Relaxed structures: HfZrPtSe6

In HfZrPtSe6, every Zr atom was replaced by Nb, Ta or Re. Each began in the structure of HfZrPtSe6, and the atoms and the lattice relaxed within its symmetry.

HfNbPtSe6 (P3m1), relaxed in r2SCAN+rVV10:
{"group": "P3m1", "cell": {"a": 3.656, "c": 17.983}, "sites": [["Hf", "1a", 0, 0, 0.6622], ["Nb", "1a", 0, 0, 0.007], ["Pt", "1a", 0, 0, 0.3308], ["Se", "1b", "1/3", "2/3", 0.0945], ["Se", "1b", "1/3", "2/3", 0.4053], ["Se", "1b", "1/3", "2/3", 0.7511], ["Se", "1c", "2/3", "1/3", 0.2565], ["Se", "1c", "2/3", "1/3", 0.5732], ["Se", "1c", "2/3", "1/3", 0.9193]]}

HfNbPtSe6 (P3m1), relaxed in rVV10:
{"group": "P3m1", "cell": {"a": 3.715, "c": 17.917}, "sites": [["Hf", "1a", 0, 0, 0.6619], ["Nb", "1a", 0, 0, 0.0072], ["Pt", "1a", 0, 0, 0.331], ["Se", "1b", "1/3", "2/3", 0.0964], ["Se", "1b", "1/3", "2/3", 0.4077], ["Se", "1b", "1/3", "2/3", 0.7524], ["Se", "1c", "2/3", "1/3", 0.2544], ["Se", "1c", "2/3", "1/3", 0.5712], ["Se", "1c", "2/3", "1/3", 0.9179]]}

HfTaPtSe6 (P3m1), relaxed in rVV10:
{"group": "P3m1", "cell": {"a": 3.711, "c": 17.987}, "sites": [["Hf", "1a", 0, 0, 0.6617], ["Pt", "1a", 0, 0, 0.3319], ["Se", "1b", "1/3", "2/3", 0.0947], ["Se", "1b", "1/3", "2/3", 0.4084], ["Se", "1b", "1/3", "2/3", 0.7521], ["Se", "1c", "2/3", "1/3", 0.2555], ["Se", "1c", "2/3", "1/3", 0.5713], ["Se", "1c", "2/3", "1/3", 0.9181], ["Ta", "1a", 0, 0, 0.0064]]}

HfRePtSe6 (P3m1), spin-polarized, unstable to distortion according to a learned potential, relaxed in rVV10:
{"group": "P3m1", "cell": {"a": 3.728, "c": 17.381}, "sites": [["Hf", "1a", 0, 0, 0.6654], ["Pt", "1a", 0, 0, 0.3259], ["Re", "1a", 0, 0, 0.0085], ["Se", "1b", "1/3", "2/3", 0.0915], ["Se", "1b", "1/3", "2/3", 0.4046], ["Se", "1b", "1/3", "2/3", 0.7586], ["Se", "1c", "2/3", "1/3", 0.2475], ["Se", "1c", "2/3", "1/3", 0.5722], ["Se", "1c", "2/3", "1/3", 0.9258]]}

HfRePtSe6 (P3m1), held on the lattice of HfZrPtSe6, spin-polarized, relaxed in r2SCAN+rVV10:
{"group": "P3m1", "cell": {"a": 3.746, "c": 17.866}, "sites": [["Hf", "1a", 0, 0, 0.6638], ["Pt", "1a", 0, 0, 0.3249], ["Re", "1a", 0, 0, 0.0114], ["Se", "1b", "1/3", "2/3", 0.0899], ["Se", "1b", "1/3", "2/3", 0.3976], ["Se", "1b", "1/3", "2/3", 0.7514], ["Se", "1c", "2/3", "1/3", 0.2528], ["Se", "1c", "2/3", "1/3", 0.576], ["Se", "1c", "2/3", "1/3", 0.9321]]}

HfRePtSe6 (P3m1), held on the lattice of HfZrPtSe6, spin-polarized, relaxed in rVV10:
{"group": "P3m1", "cell": {"a": 3.802, "c": 17.767}, "sites": [["Hf", "1a", 0, 0, 0.6658], ["Pt", "1a", 0, 0, 0.3241], ["Re", "1a", 0, 0, 0.0099], ["Se", "1b", "1/3", "2/3", 0.0893], ["Se", "1b", "1/3", "2/3", 0.3994], ["Se", "1b", "1/3", "2/3", 0.7555], ["Se", "1c", "2/3", "1/3", 0.2492], ["Se", "1c", "2/3", "1/3", 0.5761], ["Se", "1c", "2/3", "1/3", 0.9307]]}
